Crystal record: La4YSe5 (I4/mmm)

The starting structure is a calculated one from the Alexandria database (agm003652400).

Method
Structure relaxed by r2SCAN in our DFT code. Also run on that structure: the hybrid HSE06 (our DFT code). Relaxed separately: PBEsol (our DFT code) and the machine-learned potential PET-OMAD-S.

Computing times, on virtual CPUs of a shared AMD EPYC server
Method | k-points | One run
r2SCAN (our DFT code) | 7×7×7 | 50 s on 2 CPUs
r2SCAN (VASP) | 7×7×7 | not given
PBEsol (our DFT code) | 7×7×7 | 57 s on 1 CPU
r2SCAN+rVV10 (our DFT code) | 7×7×7 | 57 s on 1 CPU
HSE06 (our DFT code) | 7×7×7 | 50 s on 16 CPUs
PET-OMAD-S | n/a | under 1 s on 1 CPU
One run is the wall time to compute the 10-atom cell from scratch, at fixed geometry with those k-points, plus any analysis of its bands, orbitals and charges, which differs between methods.

HSE06 tends to make a metal's bands too wide and its moments too large, so a GGA is often nearer to measurement. The density of states is a broadened average over interpolated bands, and can be 20% or more from the value at the Fermi level itself.

Structure
The crystal is tetragonal (I4/mmm). Its primitive cell in fractional coordinates:
a, b, c = 4.273, 4.273, 15.416 Å; α, β, γ = 97.97°, 82.03°, 90°
Se 0.5 0.5 0
Se 0.0952 0.9048 0.8095
Se 0.9048 0.0952 0.1905
Se 0.2985 0.7015 0.403
Se 0.7015 0.2985 0.597
Y 0 0 0
La 0.197 0.803 0.606
La 0.803 0.197 0.394
La 0.3996 0.6004 0.2009
La 0.6004 0.3996 0.7991

Properties
Property | Method and value
Formation energy (eV/atom) | r2SCAN gives −2.195, PBEsol gives −1.980, PET-OMAD-S gives −1.857
Volume per atom (Å³) | r2SCAN gives 27.60, PBEsol gives 26.46, PET-OMAD-S gives 26.49
Bulk modulus (GPa) | PBEsol gives 79
Density of states at E_F (states/eV per atom) | r2SCAN gives 0.59, HSE06 gives 0.48, PBEsol gives 0.61
Shear modulus (GPa) | PBEsol gives 35
Debye temperature from elasticity (K) | PBEsol gives 260
Highest phonon at Γ (cm⁻¹) | PBEsol gives 196, PET-OMAD-S gives 195

It has no band gap in r2SCAN. It has none in HSE06 either.

Stability
At 0 K, PBEsol finds no imaginary vibration at the zone centre, though PET-OMAD-S finds almost no stiffness against one strain.